Trigonal Fe3CoS6 from first principles

This crystal was built from V3NiS6 (R-3) by replacing V by Fe, then replacing Ni by Co.

PBEsol: plane-wave DFT (Quantum ESPRESSO), gave the structure
PET-OMat-S: machine-learned potential, relaxed for itself
r2SCAN: meta-GGA DFT (VASP), at the PBEsol geometry
LDA: plane-wave DFT (VASP), at the PBEsol geometry

Computing times, on virtual CPUs of a shared AMD EPYC server
Method | k-points | One run
PBEsol (Quantum ESPRESSO) | 7×7×7 | 4.1 min on 16 CPUs
LDA (VASP) | 7×7×7 | not given
r2SCAN (VASP) | 7×7×7 | not given
PET-OMat-S | n/a | under 1 s on 1 CPU
PBEsol+DMFT (w2dynamics) | 8×8×8 | not given
One run is the wall time to compute the 10-atom cell from scratch, at fixed geometry with those k-points, plus any analysis of its bands, orbitals and charges, which differs between methods. DMFT's k-points and times are for primitive cells, which can have fewer atoms, and one run covers its bands and all the iterations of its loop.

A machine-learned potential finds that this structure, once disturbed, distorts and gains at least 6 meV per atom. The formation energy's elemental references include the S8 molecule. The density of states is a broadened average over interpolated bands, and can be 20% or more from the value at the Fermi level itself. The spins were started parallel, and another order may lie lower.

Property | PBEsol | PET-OMat-S | r2SCAN | LDA
Formation energy (eV/atom) | −0.487 | −0.353 | n/a | n/a
Spin moment per atom (μB) | 0.27 | n/a | 0.31 | 0.19
Volume per atom (Å³) | 13.70 | 14.54 | n/a | n/a
Density of states at E_F (states/eV per atom) | 0.97 | n/a | 0.42 | 1.04

It has no band gap in PBEsol, and the states at the Fermi level are mainly Fe d. The hybrid HSE06 in the program VASP has no result, as it failed a test of convergence. Dynamical mean-field theory (PBEsol+DMFT in w2dynamics; U = 7.3 eV and J = 0.88 eV on Co d; U = 6.6 eV and J = 0.82 eV on Fe d; a static U of 3 eV on S p) describes the paramagnet at 600 K. Such results depend on U and J, and some true Mott insulators stay metals. The paramagnet is a Fermi liquid. It has a mass enhancement of 1.6 and no large unscreened d moment.

At 0 K, PET-OMat-S finds a vibration that is very soft or unstable.

Trigonal, R-3 (No. 148, hexagonal axes), with a = 5.690 Å, c = 14.656 Å
S 18f (0.3405, 0.0029, 0.2474)
Fe 3b (0, 0, 1/2), 6c (0, 0, 0.1799)
Co 3a (0, 0, 0)